Relaxed structures: Nb2IrSi2

One point defect at a time was put into Nb2IrSi2: Ir vacancy; H interstitial. The perfect cell has 30 atoms. Its lattice was held, and the atoms relaxed.

A neutral Ir vacancy in Nb2IrSi2 (C2/m), 30-atom cell, relaxed in r2SCAN:
29
Lattice="5.021 5.6849 -0.004 -5.021 5.6849 0.004 -4.4335 0 8.0245" pbc="T T T"
Si 1.025 5.685 0.544
Si -3.831 4.002 0.609
Si -3.831 7.368 0.609
Ir 2.259 3.746 1.065
Ir 2.259 7.624 1.065
Nb -0.639 3.848 1.462
Nb -5.6 5.685 1.475
Nb -0.639 7.522 1.462
Si -1.59 5.685 3.009
Si -1.458 1.906 3.084
Si -1.458 9.464 3.084
Nb -3.702 3.785 3.213
Nb 1.314 5.685 3.196
Nb -3.702 7.585 3.213
Nb -0.751 3.837 4.791
Nb -5.834 5.685 4.849
Nb -0.751 7.533 4.791
Si -2.992 1.906 4.919
Si -3.001 5.685 4.935
Si -2.992 9.463 4.919
Nb 1.199 5.685 6.485
Nb -3.824 3.79 6.577
Nb -3.824 7.58 6.577
Ir -6.685 3.768 6.91
Ir -6.685 7.601 6.91
Ir -1.642 5.685 6.965
Si -5.406 1.905 7.495
Si -5.406 9.465 7.495
Si -5.6 5.685 7.572

A neutral Ir vacancy in Nb2IrSi2 (C2/m), 30-atom cell, relaxed in PBEsol:
29
Lattice="4.9743 5.6998 0.0077 -4.9743 5.6998 -0.0077 -4.3735 0 7.9657" pbc="T T T"
Si -3.751 4.062 0.629
Si 1.004 5.7 0.551
Si -3.751 7.338 0.629
Ir 2.226 3.754 1.056
Ir 2.226 7.646 1.056
Nb -0.645 3.851 1.444
Nb -0.645 7.549 1.444
Nb -5.572 5.7 1.451
Si -1.577 5.7 2.971
Si -1.424 1.914 3.062
Si -1.424 9.486 3.062
Nb -3.655 3.788 3.194
Nb 1.311 5.7 3.178
Nb -3.655 7.612 3.194
Nb -0.751 3.862 4.758
Nb -5.777 5.7 4.802
Nb -0.751 7.538 4.758
Si -2.975 1.908 4.88
Si -2.982 5.7 4.898
Si -2.975 9.491 4.88
Nb 1.22 5.7 6.45
Nb -3.76 3.801 6.527
Nb -3.76 7.598 6.527
Ir -6.597 3.766 6.843
Ir -6.597 7.634 6.843
Ir -1.607 5.7 6.921
Si -5.313 1.905 7.436
Si -5.313 9.495 7.436
Si -5.552 5.7 7.509

A neutral H interstitial in Nb2IrSi2 (C2/m), 30-atom cell, relaxed in r2SCAN:
31
Lattice="5.021 5.6849 -0.004 -5.021 5.6849 0.004 -4.4335 0 8.0245" pbc="T T T"
Si 1.025 1.895 0.556
Si 1.041 5.688 0.555
Si 1.041 9.472 0.555
Ir 2.271 3.789 1.091
Ir -2.75 5.686 1.095
Ir 2.301 7.58 1.088
Nb -0.597 3.798 1.464
Nb -5.618 5.676 1.468
Nb -0.591 7.58 1.47
Si -1.407 1.895 3.093
Si -1.488 5.658 3.1
Si -1.488 9.502 3.1
Nb -3.663 3.753 3.223
Nb 1.358 5.722 3.219
Nb -3.659 7.58 3.213
H 0.462 7.58 3.199
Nb -0.76 3.799 4.806
Nb -5.781 5.676 4.81
Nb -0.777 7.58 4.797
Si -3.007 5.679 4.931
Si -3.007 9.481 4.931
Si -2.909 1.895 4.958
Nb -3.837 3.778 6.548
Nb 1.184 5.697 6.544
Nb -3.83 7.58 6.558
Ir -6.71 3.792 6.921
Ir -1.689 5.683 6.917
Ir -6.687 7.58 6.958
Si -5.468 1.895 7.455
Si -5.459 5.676 7.468
Si -5.459 9.484 7.468

A neutral H interstitial in Nb2IrSi2 (C2/m), 30-atom cell, relaxed in PBEsol:
31
Lattice="4.9743 5.6998 0.0077 -4.9743 5.6998 -0.0077 -4.3735 0 7.9657" pbc="T T T"
Si 1.009 1.9 0.573
Si 1.027 5.702 0.57
Si 1.027 9.497 0.57
Ir 2.25 3.798 1.086
Ir -2.725 5.701 1.079
Ir 2.276 7.6 1.088
Nb -5.58 5.69 1.446
Nb -0.606 3.81 1.454
Nb -0.6 7.6 1.458
Si -1.367 1.9 3.073
Si -1.447 5.674 3.08
Si -1.447 9.525 3.08
Nb -3.618 3.772 3.197
Nb 1.357 5.727 3.205
Nb -3.605 7.6 3.188
H 0.48 7.6 3.171
Nb -0.752 3.806 4.775
Nb -5.727 5.694 4.767
Nb -0.761 7.6 4.763
Si -2.895 1.9 4.917
Si -2.986 5.694 4.893
Si -2.986 9.506 4.893
Nb -3.769 3.788 6.502
Nb 1.205 5.712 6.51
Nb -3.762 7.6 6.509
Ir -6.628 3.802 6.865
Ir -1.654 5.698 6.873
Ir -6.607 7.6 6.902
Si -5.396 1.9 7.383
Si -5.384 5.691 7.393
Si -5.384 9.508 7.393

A neutral H interstitial in Nb2IrSi2 (C2/m), 30-atom cell, relaxed in r2SCAN+SOC:
31
Lattice="5.0194 5.6846 -0.0046 -5.0194 5.6846 0.0046 -4.4329 0 8.0231" pbc="T T T"
Si 1.024 1.895 0.556
Si 1.04 5.687 0.555
Si 1.04 9.471 0.555
Ir 2.27 3.789 1.09
Ir -2.749 5.685 1.094
Ir 2.3 7.579 1.086
Nb -0.598 3.798 1.464
Nb -5.617 5.676 1.469
Nb -0.591 7.579 1.47
Si -1.406 1.895 3.093
Si -1.487 5.657 3.099
Si -1.487 9.501 3.099
Nb -3.66 3.752 3.222
Nb 1.359 5.723 3.218
Nb -3.656 7.579 3.212
H 0.46 7.579 3.2
Nb -0.763 3.799 4.806
Nb -5.783 5.675 4.81
Nb -0.78 7.579 4.797
Si -3.008 5.678 4.93
Si -3.008 9.48 4.93
Si -2.909 1.895 4.957
Nb -3.835 3.778 6.546
Nb 1.184 5.696 6.542
Nb -3.829 7.579 6.556
Ir -6.708 3.791 6.92
Ir -1.689 5.683 6.916
Ir -6.685 7.579 6.958
Si -5.466 1.895 7.453
Si -5.457 5.675 7.466
Si -5.457 9.483 7.466
